Relaxed structures: ZrIr2Si

Superlattices of ZrIr2Si and ZrIr2Sn were built with (001) interfaces. Each has n planes of Si and then n of Sn, and n was varied. Indices refer to the conventional cell of the ordered crystal (Cmcm). Each stands free: its atoms and lattice relaxed, so the two kinds of layer share one in-plane lattice. The two pure crystals are given unstrained, in the same structure.

Zr2Ir4SnSi (Amm2), 1 + 1 superlattice, unstable to distortion according to a learned potential, relaxed in PBEsol (VASP):
{"group": "Amm2", "cell": {"a": 7.194, "b": 3.522, "c": 10.51}, "sites": [["Ir", "4c", 0.1899, 0, 0.8698], ["Ir", "4c", 0.2826, 0, 0.1239], ["Si", "2a", 0, 0, 0.2647], ["Sn", "2b", 0.5, 0, 0.7414], ["Zr", "2a", 0, 0, 0.541], ["Zr", "2b", 0.5, 0, 0.4655]]}

Zr2Ir4SnSi (C2/m), 2 + 2 superlattice, relaxed in PBEsol (VASP):
{"group": "C2/m", "cell": {"a": 10.647, "b": 3.503, "c": 14.32, "beta": 90.57}, "sites": [["Ir", "4i", 0.1166, 0, 0.4699], ["Ir", "4i", 0.1263, 0, 0.2624], ["Ir", "4i", 0.1281, 0, 0.7859], ["Ir", "4i", 0.1346, 0, 0.979], ["Si", "4i", 0.2362, 0.5, 0.8781], ["Sn", "4i", 0.2487, 0.5, 0.3735], ["Zr", "4i", 0.0282, 0.5, 0.6329], ["Zr", "4i", 0.0406, 0.5, 0.1202]]}

ZrIr2Sn (Cmcm), relaxed in PBEsol (VASP):
{"group": "Cmcm", "cell": {"a": 3.156, "b": 12.492, "c": 7.175}, "sites": [["Ir", "8f", 0, 0.113, 0.5477], ["Sn", "4c", 0, 0.2498, 0.25], ["Zr", "4c", 0, 0.4733, 0.75]]}
